Crystal record: Li4GaH4 (I4/m)

This crystal was derived from Li4RhH4 (I4/m) by replacing Rh by Ga.

How was it computed?
The geometry is from PBEsol (GPAW, 550 eV cutoff) under symmetry constraints. Values from the machine-learned potential PET-OMat-S follow a separate relaxation.

Computing times, on virtual CPUs of a shared server
Method | k-points | Work | Runs | Total CPU time
PBEsol (GPAW) | 9×9×9 | 5 cells of 9 atoms, relaxed | 39 | 1.9 h
PET-OMat-S | n/a | 5 cells of 9 atoms, relaxed, some with phonons and elastic constants | 140 | 2.7 min
This crystal was computed as one of a series. A total includes any relaxation, mostly from another method's geometry, and further runs for band edges, spin states, other properties or references, whose cells and meshes can differ.

A machine-learned potential finds that this structure, once disturbed, distorts and gains at least 30 meV per atom. The density of states is a broadened average over interpolated bands, and can be 20% or more from the value at the Fermi level itself.

Where are the atoms?
Tetragonal, I4/m (No. 87), with a = 6.750 Å, c = 3.821 Å
H 8h (0.324, 0.120, 0)
Li 8h (0.193, 0.393, 0)
Ga 2a (0, 0, 0)

What does the calculation predict?
Formation energy (eV/atom): PBEsol gives −0.230, PET-OMat-S gives −0.239
Volume per atom (Å³): PBEsol gives 9.67, PET-OMat-S gives 9.81
Bulk modulus (GPa): PET-OMat-S gives 34
Density of states at E_F (states/eV per atom): PBEsol gives 0.10

It has no band gap in PBEsol, and the states at the Fermi level are mainly Ga p and Li p.

What is known of its stability?
At 0 K, PET-OMat-S finds it unstable, with imaginary vibration in a supercell of 72 atoms (down to 81i cm⁻¹).